Relaxed structures: W2TiMoTe8

One point defect at a time was put into W2TiMoTe8: Te vacancy (site 2 of 8); W vacancy (site 2 of 2). The perfect cell has 36 atoms. Its lattice was held, and the atoms relaxed.

A neutral Te vacancy (site 2 of 8) in W2TiMoTe8 (P3m1), 36-atom cell, relaxed in r2SCAN+rVV10:
{"group": "P31m", "cell": {"a": 6.21, "c": 28.24}, "sites": [["Mo", "3c", 0, 0.4252, 0.8735], ["Te", "1a", 0, 0, 0.3097], ["Te", "1a", 0, 0, 0.4359], ["Te", "1a", 0, 0, 0.8739], ["Te", "2b", "1/3", "2/3", 0.3098], ["Te", "2b", "1/3", "2/3", 0.4358], ["Te", "2b", "1/3", "2/3", 0.804], ["Te", "2b", "1/3", "2/3", 0.9428], ["Te", "3c", 0, 0.3316, 0.6852], ["Te", "3c", 0, 0.3317, 0.0622], ["Te", "3c", 0, 0.334, 0.1883], ["Te", "3c", 0, 0.3344, 0.5573], ["Ti", "1a", 0, 0, 0.6204], ["Ti", "2b", "1/3", "2/3", 0.6215], ["W", "1a", 0, 0, 0.1255], ["W", "2b", "1/3", "2/3", 0.125], ["W", "3c", 0, 0.3332, 0.3728]]}

A neutral Te vacancy (site 2 of 8) in W2TiMoTe8 (P3m1), 36-atom cell, relaxed in rVV10:
{"group": "P31m", "cell": {"a": 6.303, "c": 28.293}, "sites": [["Mo", "3c", 0, 0.4254, 0.8733], ["Te", "1a", 0, 0, 0.3088], ["Te", "1a", 0, 0, 0.4371], ["Te", "1a", 0, 0, 0.8737], ["Te", "2b", "1/3", "2/3", 0.3089], ["Te", "2b", "1/3", "2/3", 0.437], ["Te", "2b", "1/3", "2/3", 0.8027], ["Te", "2b", "1/3", "2/3", 0.9437], ["Te", "3c", 0, 0.3312, 0.6865], ["Te", "3c", 0, 0.3314, 0.0607], ["Te", "3c", 0, 0.3341, 0.1889], ["Te", "3c", 0, 0.3345, 0.557], ["Ti", "1a", 0, 0, 0.6206], ["Ti", "2b", "1/3", "2/3", 0.6221], ["W", "1a", 0, 0, 0.1252], ["W", "2b", "1/3", "2/3", 0.1245], ["W", "3c", 0, 0.3333, 0.3729]]}

A neutral W vacancy (site 2 of 2) in W2TiMoTe8 (P3m1), 36-atom cell, relaxed in r2SCAN+rVV10:
{"group": "P31m", "cell": {"a": 6.21, "c": 28.24}, "sites": [["Mo", "3c", 0, 0.3341, 0.877], ["Te", "1a", 0, 0, 0.3105], ["Te", "1a", 0, 0, 0.4365], ["Te", "1a", 0, 0, 0.814], ["Te", "1a", 0, 0, 0.9397], ["Te", "2b", "1/3", "2/3", 0.3102], ["Te", "2b", "1/3", "2/3", 0.4367], ["Te", "2b", "1/3", "2/3", 0.8139], ["Te", "2b", "1/3", "2/3", 0.94], ["Te", "3c", 0, 0.3307, 0.062], ["Te", "3c", 0, 0.3319, 0.1862], ["Te", "3c", 0, 0.3333, 0.5614], ["Te", "3c", 0, 0.3333, 0.6896], ["Ti", "1a", 0, 0, 0.6255], ["Ti", "2b", "1/3", "2/3", 0.6255], ["W", "2b", "1/3", "2/3", 0.1237], ["W", "3c", 0, 0.3342, 0.3734]]}

A neutral W vacancy (site 2 of 2) in W2TiMoTe8 (P3m1), 36-atom cell, relaxed in rVV10:
{"group": "P31m", "cell": {"a": 6.303, "c": 28.293}, "sites": [["Mo", "3c", 0, 0.3344, 0.8765], ["Te", "1a", 0, 0, 0.31], ["Te", "1a", 0, 0, 0.4379], ["Te", "1a", 0, 0, 0.8127], ["Te", "1a", 0, 0, 0.9402], ["Te", "2b", "1/3", "2/3", 0.3096], ["Te", "2b", "1/3", "2/3", 0.4382], ["Te", "2b", "1/3", "2/3", 0.8124], ["Te", "2b", "1/3", "2/3", 0.9406], ["Te", "3c", 0, 0.3301, 0.061], ["Te", "3c", 0, 0.3315, 0.1873], ["Te", "3c", 0, 0.3333, 0.5605], ["Te", "3c", 0, 0.3333, 0.6904], ["Ti", "1a", 0, 0, 0.6255], ["Ti", "2b", "1/3", "2/3", 0.6255], ["W", "2b", "1/3", "2/3", 0.1237], ["W", "3c", 0, 0.3346, 0.3739]]}
